Relaxed structures: Al3NP2

In Al3NP2, every Al atom was replaced by Ga or In. Each began in the structure of Al3NP2, and the atoms and the lattice relaxed within its symmetry.

Al3NP2 (Imm2), relaxed in LDA (GPAW):
{"group": "Imm2", "cell": {"a": 3.566, "b": 10.857, "c": 5.001}, "sites": [["Al", "2a", 0, 0, 0.0608], ["Al", "4d", 0, 0.3566, 0.9653], ["N", "2b", 0, 0.5, 0.749], ["P", "4d", 0, 0.1629, 0.7548]]}

Al3NP2 (Imm2), relaxed in PBEsol+D3(BJ) (SIESTA):
{"group": "Imm2", "cell": {"a": 3.578, "b": 10.884, "c": 5.014}, "sites": [["Al", "2a", 0, 0, 0.0601], ["Al", "4d", 0, 0.3564, 0.966], ["N", "2b", 0, 0.5, 0.7476], ["P", "4d", 0, 0.1631, 0.7552]]}

Ga3NP2 (Imm2), relaxed in LDA (GPAW):
{"group": "Imm2", "cell": {"a": 3.618, "b": 10.936, "c": 5.088}, "sites": [["Ga", "2a", 0, 0, 0.0505], ["Ga", "4d", 0, 0.3536, 0.9724], ["N", "2b", 0, 0.5, 0.7473], ["P", "4d", 0, 0.1638, 0.7537]]}

In3NP2 (Imm2), relaxed in LDA (GPAW):
{"group": "Imm2", "cell": {"a": 3.892, "b": 11.784, "c": 5.477}, "sites": [["In", "2a", 0, 0, 0.0483], ["In", "4d", 0, 0.3518, 0.9731], ["N", "2b", 0, 0.5, 0.7469], ["P", "4d", 0, 0.1637, 0.7543]]}

In3NP2 (Imm2), relaxed in PBEsol+D3(BJ) (SIESTA):
{"group": "Imm2", "cell": {"a": 3.933, "b": 11.889, "c": 5.52}, "sites": [["In", "2a", 0, 0, 0.047], ["In", "4d", 0, 0.3516, 0.9743], ["N", "2b", 0, 0.5, 0.7454], ["P", "4d", 0, 0.164, 0.7545]]}

Ga3NP2 (Imm2), held on the lattice of Al3NP2, relaxed in r2SCAN (VASP):
{"group": "Imm2", "cell": {"a": 3.591, "b": 10.909, "c": 5.042}, "sites": [["Ga", "2a", 0, 0, 0.0491], ["Ga", "4d", 0, 0.3535, 0.9721], ["N", "2b", 0, 0.5, 0.7493], ["P", "4d", 0, 0.164, 0.7537]]}

Ga3NP2 (Imm2), held on the lattice of Al3NP2, relaxed in PBEsol (VASP):
{"group": "Imm2", "cell": {"a": 3.591, "b": 10.925, "c": 5.031}, "sites": [["Ga", "2a", 0, 0, 0.0496], ["Ga", "4d", 0, 0.354, 0.9716], ["N", "2b", 0, 0.5, 0.7489], ["P", "4d", 0, 0.1642, 0.7542]]}

Ga3NP2 (Imm2), held on the lattice of Al3NP2, relaxed in LDA (GPAW):
{"group": "Imm2", "cell": {"a": 3.566, "b": 10.857, "c": 5.001}, "sites": [["Ga", "2a", 0, 0, 0.9493], ["Ga", "4d", 0, 0.3535, 0.0285], ["N", "2b", 0, 0.5, 0.2541], ["P", "4d", 0, 0.1639, 0.2448]]}
